WHfZrO6 (P312)

This crystal was built from WTi2O6 (P-31m) by replacing 50% of the Ti by Hf in an ordered pattern, then replacing Ti by Zr.

Method
PBEsol: plane-wave DFT (our DFT code), gave the structure
PET-OMat-S: machine-learned potential, relaxed for itself
r2SCAN: meta-GGA DFT (our DFT code), relaxed for itself

Computing times, on virtual CPUs of a shared AMD EPYC server
Method | k-points | One run
PBEsol (our DFT code) | 7×7×7 | 33 s on 1 CPU
r2SCAN (our DFT code) | 7×7×7 | 28 s on 1 CPU
rMS-RPBEl (VASP) | 7×7×7 | not given
HISS (our DFT code) | 7×7×7 | 1.9 min on 4 CPUs
PET-OMat-S | n/a | under 1 s on 1 CPU
One run is the wall time to compute the 9-atom cell from scratch, at fixed geometry with those k-points, plus any analysis of its bands, orbitals and charges, which differs between methods.

The density of states is a broadened average over interpolated bands, and can be 20% or more from the value at the Fermi level itself.

Structure
The crystal is trigonal (P312). Its primitive cell in fractional coordinates:
a, b, c = 5.298, 5.298, 4.318 Å; α, β, γ = 90°, 90°, 120°
O 0.3171 0.9968 0.2516
O 0.6797 0.9968 0.7484
O 0.0032 0.3203 0.2516
O 0.0032 0.6829 0.7484
O 0.6797 0.6829 0.2516
O 0.3171 0.3203 0.7484
Hf 0.3333 0.6667 0
Zr 0.6667 0.3333 0
W 0 0 0.5

Stability
At 0 K, PBEsol finds no imaginary vibration at the zone centre, though PET-OMat-S finds it unstable, with imaginary vibration in a supercell of 72 atoms (down to 132i cm⁻¹).

Properties
Property | Method and value
Formation energy (eV/atom) | PBEsol gives −2.709, r2SCAN gives −2.863
Volume per atom (Å³) | PBEsol gives 11.66, PET-OMat-S gives 12.47, r2SCAN gives 11.78
Bulk modulus (GPa) | PET-OMat-S gives 192, r2SCAN gives 227
Density of states at E_F (states/eV per atom) | PBEsol gives 0.76, r2SCAN gives 0.78
Shear modulus (GPa) | PET-OMat-S gives 48, r2SCAN gives 60
Debye temperature from elasticity (K) | PET-OMat-S gives 351, r2SCAN gives 391

It has no band gap in PBEsol. The hybrid HSE06 in the program VASP has no result, as it failed a test of convergence.